Computed properties of PbNi2Cl6 (P-31m)

This crystal was modelled from PbMn2Cl6 (P-31m) by replacing Mn by Ni.

We optimised the atoms and lattice with plane-wave r2SCAN in VASP, keeping the symmetry. We then ran the hybrid HSE06 (VASP) on the result. For comparison we relaxed it with PBEsol (VASP).

Computing times, on virtual CPUs of a shared Intel Xeon server
Method | k-points | One run
r2SCAN (VASP) | 5×5×5 | not given
r2SCAN (GPAW) | 5×5×5 | 51 min on 8 CPUs
PBEsol (VASP) | 5×5×5 | not given
revTPSS (VASP) | 5×5×5 | not given
TASK (GPAW) | 5×5×5 | 2.7 min on 6 CPUs
TASK (VASP) | 5×5×5 | not given
DD-RSH-CAM (VASP) | 3×3×3 | not given
HSE06 (VASP) | 3×3×3 | not given
PBEsol+DMFT (w2dynamics) | 6×6×6 | not given
One run is the wall time to compute the 9-atom cell from scratch, at fixed geometry with those k-points, plus any analysis of its bands, orbitals and charges, which differs between methods. One run of DD-RSH-CAM (VASP) leaves out the run for its permittivity. DMFT's k-points and times are for primitive cells, which can have fewer atoms, and one run covers its bands and all the iterations of its loop.

Spin-orbit coupling is left out of the properties listed below, though the crystal holds Pb. Bulk PbNi2Cl6 was computed with parallel spins. At its relaxed geometry under PBEsol, one antiparallel start ends within 15 meV per magnetic atom, so the true order is left open.

data_PbNi2Cl6
_symmetry_space_group_name_H-M 'P-31m'
_symmetry_Int_Tables_number 162
_cell_length_a 6.25
_cell_length_b 6.25
_cell_length_c 6.226
_cell_angle_alpha 90
_cell_angle_beta 90
_cell_angle_gamma 120
loop_
_atom_site_label
_atom_site_fract_x
_atom_site_fract_y
_atom_site_fract_z
Cl1 0 0.3692 0.2826
Ni1 0.3333 0.6667 0.5
Pb1 0 0 0

Band gap (eV): r2SCAN gives 1.86, HSE06 gives 3.34, PBEsol gives 0.66
Formation energy (eV/atom): r2SCAN gives −1.121, PBEsol gives −0.790
Spin moment per atom (μB): r2SCAN gives 0.44, HSE06 gives 0.44, PBEsol gives 0.44
Volume per atom (Å³): r2SCAN gives 23.40, PBEsol gives 22.43

In r2SCAN the valence edge is mainly Cl p and Ni d; the conduction edge is mainly Ni d. The hybrid DD-RSH-CAM in the program VASP disagrees on the band gap, giving 5.21 eV. Dynamical mean-field theory (PBEsol+DMFT in w2dynamics; U = 8.9 eV and J = 0.93 eV on Ni d; a static U of 4 eV on Cl p) describes the paramagnet at 600 K. Such results depend on U and J, and a gap is typically 0.6 eV off. The paramagnet is an insulator, whose states are 40% Ni d just below the gap and 47% just above. It has a gap of about 4.4 eV and unscreened d moments of up to 1.9 μB.

At 0 K, PBEsol finds no imaginary vibration at the zone centre.